Relaxed structures: Cu3GaN

In Cu3GaN, every Cu atom was replaced by Mg, Mn or Hg. Each began in the structure of Cu3GaN, and the atoms and the lattice relaxed within its symmetry.

Cu3GaN (Pm-3m), unstable to distortion according to a learned potential, relaxed in LDA (VASP):
{"group": "Pm-3m", "cell": {"a": 3.875}, "sites": [["Cu", "3c", 0, 0.5, 0.5], ["Ga", "1a", 0, 0, 0], ["N", "1b", 0.5, 0.5, 0.5]]}

Mg3GaN (Pm-3m), relaxed in PBEsol (our DFT code):
{"group": "Pm-3m", "cell": {"a": 4.261}, "sites": [["Ga", "1a", 0, 0, 0], ["Mg", "3c", 0, 0.5, 0.5], ["N", "1b", 0.5, 0.5, 0.5]]}

Hg3GaN (Pm-3m), unstable to distortion according to a learned potential, relaxed in LDA (VASP):
{"group": "Pm-3m", "cell": {"a": 4.648}, "sites": [["Ga", "1a", 0, 0, 0], ["Hg", "3c", 0, 0.5, 0.5], ["N", "1b", 0.5, 0.5, 0.5]]}

Hg3GaN (Pm-3m), unstable to distortion according to a learned potential, relaxed in r2SCAN (VASP):
{"group": "Pm-3m", "cell": {"a": 4.77}, "sites": [["Ga", "1a", 0, 0, 0], ["Hg", "3c", 0, 0.5, 0.5], ["N", "1b", 0.5, 0.5, 0.5]]}
